Computed properties of LiAuS2 (C2/m)

The starting structure is a calculated one from the Alexandria database (agm002219211).

PBEsol: plane-wave DFT (GPAW), gave the structure
PET-OMat-S: machine-learned potential, relaxed for itself
r2SCAN: meta-GGA DFT (VASP), relaxed for itself

Computing times, on virtual CPUs of a shared Intel Xeon server
Method | k-points | One run
PBEsol (GPAW) | 9×9×5 | 68 s on 2 CPUs
r2SCAN (VASP) | 9×9×5 | not given
MS1 (VASP) | 9×9×5 | not given
HSE12 (VASP) | 5×5×3 | not given
HSE06 (VASP) | 5×5×3 | not given
PET-OMat-S | n/a | under 1 s on 1 CPU
One run is the wall time to compute the 4-atom cell from scratch, at fixed geometry with those k-points, plus any analysis of its bands, orbitals and charges, which differs between methods.

The formation energy's elemental references include the S8 molecule.

Property | PBEsol | PET-OMat-S | r2SCAN
Formation energy (eV/atom) | −0.524 | −0.518 | −0.622
Bulk modulus (GPa) | 46 | 37 | n/a
Shear modulus (GPa) | 18 | 15 | n/a

At 0 K, PBEsol finds no imaginary vibration at the zone centre.

{"space_group": "C2/m (No. 12)", "abc_angstrom": [7.716, 3.557, 6.365], "angles": [90, 119.64, 90], "sites": [["Li", "2a", 0, 0, 0], ["S", "4i", 0.3742, 0, 0.2159], ["Au", "2c", 0, 0, 0.5]]}

Li has 6 S at 2.51 to 2.70 Å; Au has 4 S at 2.37 Å.